Relaxed structures: MgGa3

The amount of Li in MgGa3 was varied, by putting it in place of one Ga atom (site 1 of 2) in cells of 36, 20 and 8 atoms. In each cell the atoms and the lattice relaxed.

MgGa3 (I4/mmm), relaxed in LDA (VASP):
{"group": "I4/mmm", "cell": {"a": 4.028, "c": 8.435}, "sites": [["Ga", "2b", 0, 0, 0.5], ["Ga", "4d", 0, 0.5, 0.25], ["Mg", "2a", 0, 0, 0]]}

MgGa3 (I4/mmm), relaxed in r2SCAN-L (VASP):
{"group": "I4/mmm", "cell": {"a": 4.103, "c": 8.572}, "sites": [["Ga", "2b", 0, 0, 0.5], ["Ga", "4d", 0, 0.5, 0.25], ["Mg", "2a", 0, 0, 0]]}

MgGa3 (I4/mmm), relaxed in r2SCAN+D4 (our DFT code):
{"group": "I4/mmm", "cell": {"a": 4.055, "c": 8.524}, "sites": [["Ga", "2b", 0, 0, 0.5], ["Ga", "4d", 0, 0.5, 0.25], ["Mg", "2a", 0, 0, 0]]}

MgGa3 (I4/mmm), relaxed in HSE06 (our DFT code):
{"group": "I4/mmm", "cell": {"a": 4.105, "c": 8.724}, "sites": [["Ga", "2b", 0, 0, 0.5], ["Ga", "4d", 0, 0.5, 0.25], ["Mg", "2a", 0, 0, 0]]}

Li substituting for Ga (site 1 of 2) in MgGa3 (I4/mmm), 3.7% Li, relaxed in r2SCAN (our DFT code):
{"group": "I4/mmm", "cell": {"a": 12.311, "c": 8.444}, "sites": [["Ga", "4d", 0, 0.5, 0.25], ["Ga", "8h", 0.1647, 0.1647, 0], ["Ga", "8j", 0, 0.3336, 0.5], ["Ga", "16k", 0.1659, 0.3341, 0.25], ["Ga", "16n", 0, 0.1643, 0.2543], ["Li", "2b", 0, 0, 0.5], ["Mg", "2a", 0, 0, 0], ["Mg", "8h", 0.1692, 0.1692, 0.5], ["Mg", "8i", 0, 0.3309, 0]]}

Li substituting for Ga (site 1 of 2) in MgGa3 (I4/mmm), 3.7% Li, relaxed in PBEsol (our DFT code):
{"group": "I4/mmm", "cell": {"a": 12.363, "c": 8.36}, "sites": [["Ga", "4d", 0, 0.5, 0.25], ["Ga", "8h", 0.165, 0.165, 0], ["Ga", "8j", 0, 0.3336, 0.5], ["Ga", "16k", 0.1661, 0.3339, 0.25], ["Ga", "16n", 0, 0.1643, 0.2541], ["Li", "2b", 0, 0, 0.5], ["Mg", "2a", 0, 0, 0], ["Mg", "8h", 0.1685, 0.1685, 0.5], ["Mg", "8i", 0, 0.3308, 0]]}

Li substituting for Ga (site 1 of 2) in MgGa3 (I4/mmm), 3.7% Li, relaxed in r2SCAN+D4 (our DFT code):
{"group": "I4/mmm", "cell": {"a": 12.251, "c": 8.382}, "sites": [["Ga", "4d", 0, 0.5, 0.25], ["Ga", "8h", 0.1649, 0.1649, 0], ["Ga", "8j", 0, 0.3336, 0.5], ["Ga", "16k", 0.166, 0.334, 0.25], ["Ga", "16n", 0, 0.164, 0.2543], ["Li", "2b", 0, 0, 0.5], ["Mg", "2a", 0, 0, 0], ["Mg", "8h", 0.1688, 0.1688, 0.5], ["Mg", "8i", 0, 0.3308, 0]]}

Li substituting for Ga (site 1 of 2) in MgGa3 (I4/mmm), 3.7% Li, relaxed in HSE06 (our DFT code):
{"group": "I4/mmm", "cell": {"a": 12.486, "c": 8.456}, "sites": [["Ga", "4d", 0, 0.5, 0.25], ["Ga", "8h", 0.1649, 0.1649, 0], ["Ga", "8j", 0, 0.3336, 0.5], ["Ga", "16k", 0.1661, 0.3339, 0.25], ["Ga", "16n", 0, 0.1643, 0.2541], ["Li", "2b", 0, 0, 0.5], ["Mg", "2a", 0, 0, 0], ["Mg", "8h", 0.1685, 0.1685, 0.5], ["Mg", "8i", 0, 0.3307, 0]]}

Li substituting for Ga (site 1 of 2) in MgGa3 (I4/mmm), 6.67% Li, relaxed in r2SCAN (our DFT code):
{"group": "I4/m", "cell": {"a": 9.197, "c": 8.376}, "sites": [["Ga", "4d", 0, 0.5, 0.25], ["Ga", "8h", 0.1025, 0.2981, 0], ["Ga", "16i", 0.1003, 0.8039, 0.256], ["Li", "2b", 0, 0, 0.5], ["Mg", "2a", 0, 0, 0], ["Mg", "8h", 0.1026, 0.3073, 0.5]]}

Li substituting for Ga (site 1 of 2) in MgGa3 (I4/mmm), 6.67% Li, relaxed in PBEsol (our DFT code):
{"group": "I4/m", "cell": {"a": 9.205, "c": 8.336}, "sites": [["Ga", "4d", 0, 0.5, 0.25], ["Ga", "8h", 0.1011, 0.2983, 0], ["Ga", "16i", 0.1002, 0.8034, 0.2551], ["Li", "2b", 0, 0, 0.5], ["Mg", "2a", 0, 0, 0], ["Mg", "8h", 0.1024, 0.3052, 0.5]]}

Li substituting for Ga (site 1 of 2) in MgGa3 (I4/mmm), 6.67% Li, relaxed in r2SCAN+D4 (our DFT code):
{"group": "I4/m", "cell": {"a": 9.146, "c": 8.327}, "sites": [["Ga", "4d", 0, 0.5, 0.25], ["Ga", "8h", 0.1021, 0.2981, 0], ["Ga", "16i", 0.1002, 0.8041, 0.256], ["Li", "2b", 0, 0, 0.5], ["Mg", "2a", 0, 0, 0], ["Mg", "8h", 0.1025, 0.3068, 0.5]]}

Li substituting for Ga (site 1 of 2) in MgGa3 (I4/mmm), 6.67% Li, relaxed in HSE06 (our DFT code):
{"group": "I4/m", "cell": {"a": 9.295, "c": 8.429}, "sites": [["Ga", "4d", 0, 0.5, 0.25], ["Ga", "8h", 0.101, 0.2984, 0], ["Ga", "16i", 0.1004, 0.8036, 0.2551], ["Li", "2b", 0, 0, 0.5], ["Mg", "2a", 0, 0, 0], ["Mg", "8h", 0.1023, 0.3051, 0.5]]}

Li substituting for Ga (site 1 of 2) in MgGa3 (I4/mmm), 16.7% Li, relaxed in r2SCAN (our DFT code):
8
Lattice="-2.0412 2.0412 4.1679 2.0412 -2.0412 4.1679 4.0912 4.0912 0" pbc="T T T"
Mg 0 0 0
Ga 2.046 2.046 0
Ga 2.027 -0.014 2.084
Ga -0.014 2.027 2.084
Ga 4.106 2.064 2.084
Ga 2.064 4.106 2.084
Li 0 0 4.168
Mg 2.046 2.046 4.168

Li substituting for Ga (site 1 of 2) in MgGa3 (I4/mmm), 16.7% Li, relaxed in PBEsol (our DFT code):
8
Lattice="-2.0401 2.0401 4.1535 2.0401 -2.0401 4.1535 4.0923 4.0923 0" pbc="T T T"
Mg 0 0 0
Ga 2.046 2.046 0
Ga 2.027 -0.013 2.077
Ga -0.013 2.027 2.077
Ga 4.105 2.065 2.077
Ga 2.065 4.105 2.077
Li 0 0 4.154
Mg 2.046 2.046 4.154

Li substituting for Ga (site 1 of 2) in MgGa3 (I4/mmm), 16.7% Li, relaxed in LDA (VASP):
8
Lattice="-2.0125 2.0125 4.0975 2.0125 -2.0125 4.0975 4.0346 4.0346 0" pbc="T T T"
Mg 0 0 0
Ga 2.017 2.017 0
Ga 1.997 -0.016 2.049
Ga -0.016 1.997 2.049
Ga 4.05 2.038 2.049
Ga 2.038 4.05 2.049
Li 0 0 4.098
Mg 2.017 2.017 4.098

Li substituting for Ga (site 1 of 2) in MgGa3 (I4/mmm), 16.7% Li, relaxed in r2SCAN-L (VASP):
8
Lattice="-2.049 2.049 4.1603 2.049 -2.049 4.1603 4.0977 4.0977 0" pbc="T T T"
Mg 0 0 0
Ga 2.049 2.049 0
Ga 2.02 -0.029 2.08
Ga -0.029 2.02 2.08
Ga 4.127 2.078 2.08
Ga 2.078 4.127 2.08
Li 0 0 4.16
Mg 2.049 2.049 4.16

Li substituting for Ga (site 1 of 2) in MgGa3 (I4/mmm), 16.7% Li, relaxed in r2SCAN+D4 (our DFT code):
8
Lattice="-2.0303 2.0303 4.1488 2.0303 -2.0303 4.1488 4.0674 4.0674 0" pbc="T T T"
Mg 0 0 0
Ga 2.034 2.034 0
Ga 2.015 -0.015 2.074
Ga -0.015 2.015 2.074
Ga 4.083 2.052 2.074
Ga 2.052 4.083 2.074
Li 0 0 4.149
Mg 2.034 2.034 4.149

Li substituting for Ga (site 1 of 2) in MgGa3 (I4/mmm), 16.7% Li, relaxed in HSE06 (our DFT code):
8
Lattice="-2.0582 2.0582 4.2027 2.0582 -2.0582 4.2027 4.1281 4.1281 0" pbc="T T T"
Mg 0 0 0
Ga 2.064 2.064 0
Ga 2.045 -0.013 2.101
Ga -0.013 2.045 2.101
Ga 4.141 2.083 2.101
Ga 2.083 4.141 2.101
Li 0 0 4.203
Mg 2.064 2.064 4.203
